Computed properties of Li3BiSe4 (I-42m)

This crystal was derived from Cu3BiSe4 (I-42m) by replacing Cu by Li.

Method
The geometry is from r2SCAN (VASP, 520 eV cutoff) under symmetry constraints. Single-point runs followed with the hybrid HSE06 (VASP). Values from PBEsol (VASP) follow a separate relaxation.

Computing times, on virtual CPUs of a shared Intel Xeon server
Method | k-points | One run
r2SCAN (VASP) | 9×9×9 | not given
PBEsol (VASP) | 9×9×9 | not given
r2SCAN+D3(BJ) (GPAW) | 9×9×9 | 4.8 min on 8 CPUs
HSE06 (VASP) | 5×5×5 | not given
One run is the wall time to compute the 8-atom cell from scratch, at fixed geometry with those k-points, plus any analysis of its bands, orbitals and charges, which differs between methods.

Spin-orbit coupling is left out of the properties listed below, though the crystal holds Bi. Optical values are for the mean permittivity over polarisations, from direct transitions, broadened by 0.1 eV or more, and lack excitons, local fields and phonons. They have a k-mesh of their own (14×14×14), which can leave them a few per cent off. For HSE06 they come from the transitions of r2SCAN, all moved by the difference between the direct gaps, which can jump by a few tenths of an eV where that gap changes its k-point or its bands. The onset of absorption is not the band gap. In tests on known crystals, it was typically 23% too low in PBEsol and 8% too low in r2SCAN, but 9% too high with the hybrid HSE06.

Structure
The crystal is tetragonal (I-42m). Its primitive cell in POSCAR format:
Li3BiSe4
1.0
-2.9978 2.9978 5.7639
2.9978 -2.9978 5.7639
2.9978 2.9978 -5.7639
Li Se Bi
3 4 1
Direct
0.5 0.5 0
0.25 0.75 0.5
0.75 0.25 0.5
0.1178 0.6178 0
0.3822 0.3822 0.5
0.6178 0.1178 0
0.8822 0.8822 0.5
0 0 0

Li has 4 Se at 2.52 to 2.61 Å; Bi has 4 Se at 2.61 Å.

Stability
At 0 K, the machine-learned potential PET-OMat-S finds no imaginary vibration in a supercell of 64 atoms.

Properties
Band gap (eV): r2SCAN gives 0.86, HSE06 gives 1.41, PBEsol gives 0.61
Formation energy (eV/atom): r2SCAN gives −0.819, PBEsol gives −0.648
Volume per atom (Å³): r2SCAN gives 25.90, PBEsol gives 25.29
Onset of strong absorption (10 per μm), in eV: r2SCAN gives 1.23, HSE06 gives 1.71, PBEsol gives 0.98
Reflectance at 589 nm (%): r2SCAN gives 25.5, HSE06 gives 30.4, PBEsol gives 23.9
Refractive index at 589 nm: r2SCAN gives 2.35, HSE06 gives 2.66, PBEsol gives 2.05

In r2SCAN the gap is indirect; the valence edge is mainly Se p; the conduction edge is mainly Se p.